Relaxed structures: InGaAl2P4

The amount of Bi in InGaAl2P4 was varied, by putting it in place of one P atom (next to 2 Al and 2 Ga) in cells of 32, 16 and 8 atoms. In each cell the atoms and the lattice relaxed.

Bi substituting for P (next to 2 Al and 2 Ga) in InGaAl2P4 (P-4m2), 6.25% Bi, relaxed in PBE (ABINIT):
32
Lattice="8.0221 0 0 0 -8.0202 0 -4.0111 -4.0101 -11.3326" pbc="T T T"
In 4.011 -8.003 -11.305
In 4.011 -4.028 -11.305
P -1.958 -7.978 -9.779
P 1.958 -7.978 -9.779
P -1.958 -4.052 -9.779
P 1.958 -4.052 -9.779
Al -1.817 -10.025 -8.549
Al 1.817 -10.025 -8.549
Al -1.992 -6.015 -8.384
Al 1.992 -6.015 -8.384
Bi 4.011 -10.025 -7.059
P 0 -10.025 -7.024
P 0 -6.015 -7.039
P 4.011 -6.015 -7.029
Ga 0 -7.998 -5.664
Ga 0 -4.032 -5.664
Ga 4.011 -7.864 -5.521
Ga 4.011 -4.166 -5.521
P 1.966 -7.982 -4.243
P 6.056 -7.982 -4.243
P 1.966 -4.049 -4.243
P 6.056 -4.049 -4.243
Al 1.981 -2.005 -2.96
Al 6.041 -2.005 -2.96
Al 1.963 -6.015 -2.869
Al 6.06 -6.015 -2.869
P 4.011 -2.005 -1.705
P 4.011 -6.015 -1.605
P 0 -2.005 -1.595
P 0 -6.015 -1.512
In 4.011 -3.957 -0.082
In 4.011 -0.053 -0.082

Bi substituting for P (next to 2 Al and 2 Ga) in InGaAl2P4 (P-4m2), 12.5% Bi, relaxed in PBE (ABINIT):
16
Lattice="-4.0501 4.0466 0 -4.0501 -4.0466 0 0 4.0466 11.4385" pbc="T T T"
P -6.075 0 1.517
P -2.025 0 1.517
Al -5.896 2.023 2.821
Al -2.204 2.023 2.821
Bi -4.05 -2.023 4.318
P -4.05 2.023 4.353
Ga -4.05 0.143 5.866
Ga -4.05 3.903 5.866
P -6.075 4.047 7.209
P -2.025 4.047 7.209
Al -6.132 2.023 8.524
Al -1.968 2.023 8.524
P -4.05 2.023 9.744
P -4.05 6.07 9.894
In -4.05 0.07 11.381
In -4.05 3.977 11.381

Bi substituting for P (next to 2 Al and 2 Ga) in InGaAl2P4 (P-4m2), 25% Bi, relaxed in PBE (ABINIT):
8
Lattice="4.1256 0 0 0 4.1214 0 0 0 11.709" pbc="T T T"
P 2.063 0 1.43
Al 2.063 2.061 2.713
Bi 0 2.061 4.446
Ga 0 0 6.175
P 2.063 0 7.499
Al 2.063 2.061 8.784
P 0 2.061 10.052
In 0 0 11.59
